Tetragonal Li2La4Pd3Pt3 from first principles

Li2La4Pd3Pt3 was built from CaLa2Pd3 (P4/mmm) by replacing 50% of the Pd by Pt in an ordered pattern, then replacing Ca by Li.

Structure relaxed by r2SCAN in a DFT program. Relaxed separately: PBEsol and the machine-learned potential PET-MAD-S 1.6.

Computing times, on virtual CPUs of a shared Intel Xeon server
Method | k-points | One run
r2SCAN | 6×6×6 | 2.2 min on 2 CPUs
PBEsol | 6×6×6 | 2.9 min on 1 CPU
r2SCAN+SOC | 6×6×6 | 6.2 min on 2 CPUs
HSE06 | 6×6×6 | 2.8 min on 12 CPUs
HSEsol | 6×6×6 | 2.6 min on 12 CPUs
PET-MAD-S 1.6 | n/a | under 1 s on 1 CPU
One run is the wall time to compute the 12-atom cell from scratch, at fixed geometry with those k-points, plus any analysis of its bands, orbitals and charges, which differs between methods.

The density of states is a broadened average over interpolated bands, and can be 20% or more from the value at the Fermi level itself.

data_Li2La4Pd3Pt3
_symmetry_space_group_name_H-M 'I4/mmm'
_symmetry_Int_Tables_number 139
_cell_length_a 5.014
_cell_length_b 5.014
_cell_length_c 20.186
_cell_angle_alpha 90
_cell_angle_beta 90
_cell_angle_gamma 90
loop_
_atom_site_label
_atom_site_fract_x
_atom_site_fract_y
_atom_site_fract_z
Li1 0 0.5 0.25
Pd1 0 0 0.5
Pt1 0 0 0
Pt2 0 0 0.3218
Pd2 0 0 0.1857
La1 0 0.5 0.0954

At 0 K, PBEsol finds a vibration that is very soft or unstable.

Property | Method and value
Formation energy (eV/atom) | r2SCAN gives −0.819, PBEsol gives −0.719, PET-MAD-S 1.6 gives −0.812
Volume per atom (Å³) | r2SCAN gives 21.15, PBEsol gives 20.36, PET-MAD-S 1.6 gives 20.89
Density of states within 0.4 eV of E_F (states/eV per atom) | r2SCAN gives 0.38, PBEsol gives 0.41
Highest phonon at Γ (cm⁻¹) | PBEsol gives 383, PET-MAD-S 1.6 gives 365

It has no band gap in r2SCAN. It has none in HSE06 or HSEsol either.